Relaxed structures: ZnGeAs2

In strained ZnGeAs2, one As atom in 16 was replaced by Si or Se. All runs used one cell of 32 atoms, in which the atoms and the lattice normal to the strained plane relaxed.

ZnGeAs2 (I-42d), under +3% of biaxial strain in the (001) plane, relaxed in PBEsol (GPAW):
{"group": "I-42d", "cell": {"a": 5.829, "c": 10.852}, "sites": [["As", "8d", 0.2493, 0.75, 0.625], ["Ge", "4b", 0, 0, 0.5], ["Zn", "4a", 0, 0, 0]]}

Si substituting for As in ZnGeAs2 (I-42d), under +3% of biaxial strain in the (001) plane, 1 in 16, relaxed in PBEsol (GPAW):
32
Lattice="-5.8295 5.8295 -0.0201 5.8295 5.8295 0.0201 -5.8682 0 -10.8442" pbc="T T T"
Ge -2.959 2.917 -10.829
Zn -0.043 5.841 -10.805
Ge -2.966 8.752 -10.823
As -4.406 4.395 -9.482
As -7.331 7.283 -9.503
As -1.516 7.3 -9.468
As -4.435 10.205 -9.455
Zn -5.854 2.908 -8.143
Ge -8.788 5.831 -8.138
Ge -2.907 5.784 -8.09
Zn -5.909 8.729 -8.098
As -4.4 1.465 -6.761
As -7.311 4.381 -6.79
Si -1.482 4.359 -6.77
As -4.392 7.294 -6.799
Zn -2.884 2.9 -5.463
Ge -0.056 5.784 -5.45
Ge -5.834 5.831 -5.443
Zn -2.939 8.737 -5.418
As -1.461 1.453 -4.057
As -4.357 4.376 -4.105
As 1.443 4.395 -4.058
As -1.447 7.3 -4.073
Ge -0.004 2.917 -2.711
Zn -2.92 5.841 -2.735
Zn 2.908 5.816 -2.682
Ge 0.003 8.752 -2.717
As -1.474 4.378 -1.369
As -4.377 7.295 -1.368
As 1.453 7.302 -1.348
As -1.45 10.207 -1.347
Zn -0.003 5.816 -0.014

Se substituting for As in ZnGeAs2 (I-42d), under +3% of biaxial strain in the (001) plane, 1 in 16, relaxed in PBEsol (GPAW):
32
Lattice="-5.8295 5.8295 -0.0059 5.8295 5.8295 0.0059 -5.8409 0 -10.9287" pbc="T T T"
Ge -2.943 8.748 -10.921
As -4.424 4.344 -9.59
As -7.313 7.291 -9.575
As -1.48 7.28 -9.57
As -4.403 10.209 -9.556
Ge -3.013 5.859 -8.252
Zn -5.868 2.906 -8.204
Ge -8.747 5.818 -8.207
Zn -5.816 8.69 -8.229
As -4.368 1.468 -6.866
As -7.294 4.371 -6.834
Se -1.465 4.405 -6.828
As -4.391 7.297 -6.796
Ge -5.841 5.818 -5.461
Zn -2.89 8.735 -5.458
Zn -2.943 2.86 -5.434
Ge 0.084 5.859 -5.404
As -1.446 1.461 -4.087
As 1.495 4.344 -4.066
As -4.356 4.379 -4.107
As -1.449 7.28 -4.087
Ge -0.003 2.923 -2.712
Zn -2.913 5.831 -2.726
Zn 2.92 5.849 -2.72
Ge 0.014 8.748 -2.735
As -1.466 4.382 -1.355
As -4.374 7.286 -1.37
As 1.456 7.288 -1.364
As -1.451 10.211 -1.379
Zn -0.004 0.002 -0.008
Zn -0.009 5.849 -0.008
Ge -2.914 8.753 -0.022
